Relaxed structures: GeSe2

In GeSe2, every Ge atom was replaced by Si, Sn or Hf. Each began in the structure of GeSe2, and the atoms and the lattice relaxed within its symmetry.

SnSe2 (I-42d), relaxed in PBE (VASP):
{"group": "I-42d", "cell": {"a": 6.295, "c": 10.47}, "sites": [["Se", "8d", 0.2488, 0.75, 0.125], ["Sn", "4a", 0, 0, 0]]}

HfSe2 (I-42d), relaxed in PBE (VASP):
{"group": "I-42d", "cell": {"a": 6.266, "c": 10.884}, "sites": [["Hf", "4a", 0, 0, 0], ["Se", "8d", 0.2301, 0.75, 0.125]]}

SiSe2 (I-42d), held on the lattice of GeSe2, relaxed in PBE (VASP):
{"group": "I-42d", "cell": {"a": 6.067, "c": 9.649}, "sites": [["Se", "8d", 0.2125, 0.75, 0.125], ["Si", "4a", 0, 0, 0]]}
